Computed properties of Co3In2O8 (C2/m)

The starting structure is a calculated one from the Alexandria database (agm005629821).

How was it computed?
We optimised the atoms and lattice with plane-wave r2SCAN in our DFT code, keeping the symmetry. For comparison we relaxed it with PBEsol (our DFT code) and the machine-learned potential PET-OMat-S.

Computing times, on virtual CPUs of a shared AMD EPYC server
Method | k-points | One run
r2SCAN (our DFT code) | 7×7×7 | 2.1 min on 2 CPUs
PBEsol (our DFT code) | 7×7×7 | 95 s on 2 CPUs
OFR2 (VASP) | 7×7×7 | not given
r2SCAN+rVV10 (our DFT code) | 7×7×7 | 1.7 min on 2 CPUs
HSE06 (our DFT code) | 7×7×7 | 99 s on 16 CPUs
HSE12 (our DFT code) | 7×7×7 | 2.9 min on 16 CPUs
PET-OMat-S | n/a | under 1 s on 1 CPU
One run is the wall time to compute the 13-atom cell from scratch, at fixed geometry with those k-points, plus any analysis of its bands, orbitals and charges, which differs between methods.

r2SCAN often misses the gap of magnetic compounds like this one. The density of states is a broadened average over interpolated bands, and can be 20% or more from the value at the Fermi level itself. The spins were started parallel, and another order may lie lower.

Where are the atoms?
Monoclinic, C2/m (No. 12), with a = 10.374 Å, b = 5.723 Å, c = 4.834 Å, β = 109.8°
O 4i (0.1001, 0, 0.411), 4i (0.3961, 0, 0.558), 8j (0.3889, 0.278, 0.104)
Co 2a (0, 0, 0), 4h (0, 0.254, 1/2)
In 4i (0.7217, 0, 0.164)

What does the calculation predict?
Property | r2SCAN | PBEsol | PET-OMat-S
Formation energy (eV/atom) | −1.480 | −1.294 | n/a
Spin moment per atom (μB) | 0.08 | 0.08 | n/a
Volume per atom (Å³) | 10.38 | 10.36 | 10.75
Bulk modulus (GPa) | 203 | 191 | 165
Density of states within 0.4 eV of E_F (states/eV per atom) | 0.43 | 0.62 | n/a
Shear modulus (GPa) | 76 | 69 | 65

It has no band gap in r2SCAN, and the states at the Fermi level are mainly Co d. PBEsol+DMFT in the program w2dynamics has no result, as its Monte Carlo chains stayed in different states.

What is known of its stability?
At 0 K, PBEsol finds no imaginary vibration at the zone centre, though PET-OMat-S finds it unstable, with imaginary vibration at the zone centre (down to 105i cm⁻¹).